Relaxed structures: In6P5As

In In6P5As, every In atom was replaced by Al or Ga. Each began in the structure of In6P5As, and the atoms and the lattice relaxed within its symmetry.

In6P5As (C222), relaxed in WC (SIESTA):
{"group": "C222", "cell": {"a": 5.953, "b": 17.854, "c": 5.953}, "sites": [["As", "2c", 0, 0.5, 0.5], ["In", "4k", 0.25, 0.25, 0.7472], ["In", "8l", 0.2457, 0.0852, 0.2445], ["P", "2a", 0, 0, 0], ["P", "4g", 0, 0.3318, 0], ["P", "4h", 0, 0.1671, 0.5]]}

Al6P5As (C222), relaxed in WC (SIESTA):
{"group": "C222", "cell": {"a": 5.533, "b": 16.598, "c": 5.533}, "sites": [["Al", "4k", 0.25, 0.25, 0.7473], ["Al", "8l", 0.2452, 0.0854, 0.2442], ["As", "2c", 0, 0.5, 0.5], ["P", "2a", 0, 0, 0], ["P", "4g", 0, 0.3318, 0], ["P", "4h", 0, 0.1672, 0.5]]}

Ga6P5As (C222), relaxed in WC (SIESTA):
{"group": "C222", "cell": {"a": 5.516, "b": 16.547, "c": 5.516}, "sites": [["As", "2c", 0, 0.5, 0.5], ["Ga", "4k", 0.25, 0.25, 0.7467], ["Ga", "8l", 0.245, 0.0854, 0.2438], ["P", "2a", 0, 0, 0], ["P", "4g", 0, 0.3318, 0], ["P", "4h", 0, 0.1671, 0.5]]}
